Computed properties of MnZn2O3 (Cm)

MnZn2O3 was modelled from CoZn2O3 (Imm2; itself made from ZnO by substitution) by replacing Co by Mn.

Method
PBEsol: plane-wave DFT (VASP), gave the structure
SevenNet-l3i5: machine-learned potential, relaxed for itself

Computing times, on virtual CPUs of a shared server
Method | k-points | One run
PBEsol (VASP) | 6×6×6 | 3 min on 6 CPUs
SevenNet-l3i5 | n/a | under 1 s on 1 CPU
One run is the wall time to compute the 12-atom cell from scratch, at fixed geometry with those k-points, plus any analysis of its bands, orbitals and charges, which differs between methods.

To within 0.02 Å, the relaxed crystal has the higher symmetry Imm2. In a test of crystals so near a higher symmetry, about one in twenty had stopped over 1 meV per atom short of its minimum. PBEsol often misses the gap of magnetic compounds like this one. The formation energy's elemental references include antiferromagnetic fcc Mn. Bulk MnZn2O3 was computed with one antiparallel order, which can lower its symmetry. At its relaxed geometry under PBEsol, the parallel order ends about 135 meV per magnetic atom higher, and no other order was tried.

Structure
The crystal is monoclinic (Cm). Its 12-atom cell in fractional coordinates:
a, b, c = 5.641, 5.643, 5.632 Å; α, β, γ = 120.06°, 79.72°, 110.87°
O 0.6208 0.8792 0
O 0.6264 0.2035 0.6604
O 0.1264 0.0431 0.3396
O 0.1208 0.3792 0
O 0.1264 0.7036 0.6604
O 0.6264 0.5431 0.3396
Mn 0.0008 0.9998 0
Mn 0.5007 0.4998 0
Zn 0.5003 0.8324 0.6654
Zn 0.5003 0.167 0.3346
Zn 0.0003 0.3324 0.6654
Zn 0.0003 0.667 0.3346

Mn has 4 O at 2.00 to 2.03 Å; Zn has 4 O at 1.97 to 1.98 Å.

Properties
Property | Method and value
Formation energy (eV/atom) | PBEsol gives −1.420
Volume per atom (Å³) | PBEsol gives 12.08, SevenNet-l3i5 gives 13.00
Bulk modulus (GPa) | SevenNet-l3i5 gives 107

It has no band gap in PBEsol.

Stability
At 0 K, SevenNet-l3i5 finds no imaginary vibration at the zone centre.